Ti4AlC2N3 (R3m)

Ti4AlC2N3 was modelled from Ti4CrC2N3 (R3m; itself made from TiN by substitution) by replacing Cr by V, then replacing V by Al.

Method
r2SCAN: meta-GGA DFT (VASP), gave the structure
PBEsol: plane-wave DFT (VASP), relaxed for itself
RPA@r2SCAN: random-phase approximation (VASP), at the r2SCAN geometry

Computing times, on virtual CPUs of a shared Intel Xeon server
Method | k-points | One run
r2SCAN (VASP) | 12×12×12 | not given
PBEsol (VASP) | 12×12×12 | not given
RPA@r2SCAN (VASP) | n/a | not given
PBEsol+DMFT (w2dynamics) | 14×14×14 | 24 min on 16 CPUs
One run is the wall time to compute the 10-atom cell from scratch, at fixed geometry with those k-points, plus any analysis of its bands, orbitals and charges, which differs between methods. The RPA's time for a cell covers about twenty starts of its program, on the primitive cell and several k-meshes, which count as one run. DMFT's k-points and times are for primitive cells, which can have fewer atoms, and one run covers its bands and all the iterations of its loop.

The formation energy's elemental references include diamond-cubic C. The RPA's numerical error is about 5 meV per atom in a crystal with a clear gap and 15 in one without, or at times three times that, so it doesn't resolve smaller differences. Optical values are for the mean permittivity over polarisations, from direct transitions, broadened by 0.1 eV or more, and lack excitons, local fields and phonons. They have a k-mesh of their own (16×16×16), which can leave them a few per cent off. Free electrons have Gaussian fillings of 0.2 eV here, and an assumed damping of 0.1 eV. In tests on known metals, the reflectance of orange or red light was typically 5 points off, but up to 30 in coloured ones such as copper and gold. In tests on known crystals, the index and extinction at 193 nm were typically 0.1 off, and at times 0.6.

Properties
Property | r2SCAN | PBEsol | RPA@r2SCAN
Formation energy (eV/atom) | −1.483 | −1.402 | −1.331
Volume per atom (Å³) | 9.57 | 9.39 | n/a
Reflectance at 589 nm (%) | 23.8 | 28.2 | n/a
Refractive index at 589 nm | 2.39 | 2.76 | n/a
Extinction coefficient at 193 nm | 1.96 | 2.00 | n/a

It has no band gap in r2SCAN, and the states at the Fermi level are mainly Ti d. Dynamical mean-field theory (PBEsol+DMFT in w2dynamics; U = 4.6 eV and J = 0.57 eV on Ti d; a static U of 6 eV on N p) describes the paramagnet at 600 K. Such results depend on U and J, and some true Mott insulators stay metals. The paramagnet is a Fermi liquid. It has a mass enhancement of 1.2 and no large unscreened d moment.

Stability
At 0 K, the machine-learned potential PET-OMat-S finds no imaginary vibration in a supercell of 40 atoms.

Structure
data_Ti4AlC2N3
_symmetry_space_group_name_H-M 'R3m'
_symmetry_Int_Tables_number 160
_cell_length_a 2.997
_cell_length_b 2.997
_cell_length_c 36.901
_cell_angle_alpha 90
_cell_angle_beta 90
_cell_angle_gamma 120
loop_
_atom_site_label
_atom_site_fract_x
_atom_site_fract_y
_atom_site_fract_z
C1 0 0 0.1009
C2 0 0 0.6982
N1 0 0 0.2963
N2 0 0 0.9022
N3 0 0 0.502
Ti1 0 0 0.9997
Ti2 0 0 0.2004
Ti3 0 0 0.8002
Ti4 0 0 0.3998
Al1 0 0 0.6002